Relaxed structures: Sn5Ge3O8

In Sn5Ge3O8, every Ge atom was replaced by Cu, Cd or Pb. Each began in the structure of Sn5Ge3O8, and the atoms and the lattice relaxed within its symmetry.

Sn5Cu3O8 (P4mm), relaxed in rVV10:
{"group": "P4mm", "cell": {"a": 3.884, "c": 17.758}, "sites": [["Cu", "1a", 0, 0, 0.345], ["Cu", "1a", 0, 0, 0.9114], ["Cu", "1b", 0.5, 0.5, 0.5832], ["O", "2c", 0, 0.5, 0.1279], ["O", "2c", 0, 0.5, 0.3653], ["O", "2c", 0, 0.5, 0.6122], ["O", "2c", 0, 0.5, 0.8825], ["Sn", "1a", 0, 0, 0.0642], ["Sn", "1a", 0, 0, 0.6752], ["Sn", "1b", 0.5, 0.5, 0.1962], ["Sn", "1b", 0.5, 0.5, 0.4296], ["Sn", "1b", 0.5, 0.5, 0.8192]]}

Sn5Cd3O8 (P4mm), relaxed in rVV10:
{"group": "P4mm", "cell": {"a": 4.021, "c": 20.054}, "sites": [["Cd", "1a", 0, 0, 0.0722], ["Cd", "1a", 0, 0, 0.4341], ["Cd", "1b", 0.5, 0.5, 0.6749], ["O", "2c", 0, 0.5, 0.1269], ["O", "2c", 0, 0.5, 0.3774], ["O", "2c", 0, 0.5, 0.6203], ["O", "2c", 0, 0.5, 0.8719], ["Sn", "1a", 0, 0, 0.5745], ["Sn", "1a", 0, 0, 0.9256], ["Sn", "1b", 0.5, 0.5, 0.1718], ["Sn", "1b", 0.5, 0.5, 0.3339], ["Sn", "1b", 0.5, 0.5, 0.8199]]}

Sn5Cd3O8 (Cm), held on the lattice of Sn5Ge3O8, relaxed in rVV10:
{"group": "Cm", "cell": {"a": 5.412, "b": 5.402, "c": 19.075, "beta": 90.05}, "sites": [["Cd", "2a", 0.0119, 0.5, 0.9287], ["Cd", "2a", 0.4888, 0.5, 0.5674], ["Cd", "2a", 0.4975, 0, 0.3078], ["O", "4b", 0.2389, 0.2504, 0.6312], ["O", "4b", 0.2472, 0.2498, 0.3745], ["O", "4b", 0.2521, 0.2498, 0.1275], ["O", "4b", 0.2617, 0.2503, 0.8681], ["Sn", "2a", 0.002, 0, 0.199], ["Sn", "2a", 0.0021, 0.5, 0.0736], ["Sn", "2a", 0.0124, 0, 0.8136], ["Sn", "2a", 0.4883, 0, 0.6832], ["Sn", "2a", 0.4972, 0.5, 0.4242]]}
